Relaxed structures: Ti3Nb3Al2C4

Biaxial strain was applied to Ti3Nb3Al2C4 in the (0001) plane. Positive strain is tensile. The atoms and the rest of the lattice relaxed, so that the only stress is the imposed one.

Ti3Nb3Al2C4 (P3m1), +0.5% biaxial strain in the (0001) plane, relaxed in PBEsol (VASP):
{"group": "P3m1", "cell": {"a": 3.091, "c": 18.582}, "sites": [["Al", "1a", 0, 0, 0.2525], ["Al", "1a", 0, 0, 0.7494], ["C", "1b", "1/3", "2/3", 0.0682], ["C", "1b", "1/3", "2/3", 0.4297], ["C", "1c", "2/3", "1/3", 0.5652], ["C", "1c", "2/3", "1/3", 0.933], ["Nb", "1b", "1/3", "2/3", 0.629], ["Nb", "1b", "1/3", "2/3", 0.869], ["Nb", "1c", "2/3", "1/3", 0.1316], ["Ti", "1a", 0, 0, 0.0002], ["Ti", "1a", 0, 0, 0.4992], ["Ti", "1c", "2/3", "1/3", 0.373]]}

Ti3Nb3Al2C4 (P3m1), +1% biaxial strain in the (0001) plane, relaxed in PBEsol (VASP):
{"group": "P3m1", "cell": {"a": 3.107, "c": 18.515}, "sites": [["Al", "1a", 0, 0, 0.2524], ["Al", "1a", 0, 0, 0.7494], ["C", "1b", "1/3", "2/3", 0.0682], ["C", "1b", "1/3", "2/3", 0.4297], ["C", "1c", "2/3", "1/3", 0.5654], ["C", "1c", "2/3", "1/3", 0.9329], ["Nb", "1b", "1/3", "2/3", 0.6289], ["Nb", "1b", "1/3", "2/3", 0.8692], ["Nb", "1c", "2/3", "1/3", 0.1313], ["Ti", "1a", 0, 0, 0.0002], ["Ti", "1a", 0, 0, 0.4992], ["Ti", "1c", "2/3", "1/3", 0.3731]]}

Ti3Nb3Al2C4 (P3m1), +1.5% biaxial strain in the (0001) plane, relaxed in PBEsol (VASP):
{"group": "P3m1", "cell": {"a": 3.122, "c": 18.45}, "sites": [["Al", "1a", 0, 0, 0.2523], ["Al", "1a", 0, 0, 0.7495], ["C", "1b", "1/3", "2/3", 0.0683], ["C", "1b", "1/3", "2/3", 0.4296], ["C", "1c", "2/3", "1/3", 0.5655], ["C", "1c", "2/3", "1/3", 0.9328], ["Nb", "1b", "1/3", "2/3", 0.6289], ["Nb", "1b", "1/3", "2/3", 0.8693], ["Nb", "1c", "2/3", "1/3", 0.1311], ["Ti", "1a", 0, 0, 0.0001], ["Ti", "1a", 0, 0, 0.4993], ["Ti", "1c", "2/3", "1/3", 0.3732]]}

Ti3Nb3Al2C4 (P3m1), +1.5% biaxial strain in the (0001) plane, other dimensions held, relaxed in PBEsol (VASP):
{"group": "P3m1", "cell": {"a": 3.122, "c": 18.65}, "sites": [["Al", "1a", 0, 0, 0.2521], ["Al", "1a", 0, 0, 0.7495], ["C", "1b", "1/3", "2/3", 0.068], ["C", "1b", "1/3", "2/3", 0.43], ["C", "1c", "2/3", "1/3", 0.5655], ["C", "1c", "2/3", "1/3", 0.9329], ["Nb", "1b", "1/3", "2/3", 0.6285], ["Nb", "1b", "1/3", "2/3", 0.8697], ["Nb", "1c", "2/3", "1/3", 0.1306], ["Ti", "1a", 0, 0, 0], ["Ti", "1a", 0, 0, 0.4994], ["Ti", "1c", "2/3", "1/3", 0.3739]]}
